Tetragonal Ru3PtIrSi5 from first principles

This crystal was built from Co3PtNiSi5 (P4mm; itself made from CoSi by substitution) by replacing Co by Ru, then replacing Ni by Ir.

The DFT code relaxed the cell in PBE, with the DFT code's soft PAW datasets, plane waves to 420 eV, Gaussian smearing of 0.1 eV. A copy was also relaxed with the machine-learned potential MACE-MPA-0 and r2SCAN.

Computing times, on virtual CPUs of a shared Intel Xeon (Granite Rapids) server
Method | k-points | One run
PBE | 10×10×2 | 96 s on 1 CPU
r2SCAN | 10×10×2 | 64 s on 1 CPU
MACE-MPA-0 | n/a | under 1 s on 1 CPU
One run is the wall time to compute the 10-atom cell from scratch, at fixed geometry with those k-points, plus any analysis of its bands, orbitals and charges, which differs between methods.

A machine-learned potential finds that this structure, once disturbed, distorts and gains at least 108 meV per atom. The density of states is a broadened average over interpolated bands, and can be 20% or more from the value at the Fermi level itself.

The crystal is tetragonal (P4mm). Its primitive cell in POSCAR format:
Ru3PtIrSi5
1.0
2.9498 0 0
0 2.9498 0
0 0 15.2465
Si Ru Ir Pt
5 3 1 1
Direct
0.5 0.5 0.0949
0.5 0.5 0.2874
0.5 0.5 0.5056
0.5 0.5 0.711
0.5 0.5 0.9035
0 0 0.9996
0 0 0.1921
0 0 0.8072
0 0 0.6149
0 0 0.3837

Method | Formation energy (eV/atom) | Volume per atom (Å³) | Density of states at E_F (states/eV per atom)
PBE | −0.460 | 13.27 | 0.38
MACE-MPA-0 | −0.476 | 13.12 | n/a
r2SCAN | −0.451 | 12.95 | 0.34

It has no band gap in PBE.

At 0 K, MACE-MPA-0 finds it unstable, with imaginary vibration at the zone centre (down to 84i cm⁻¹).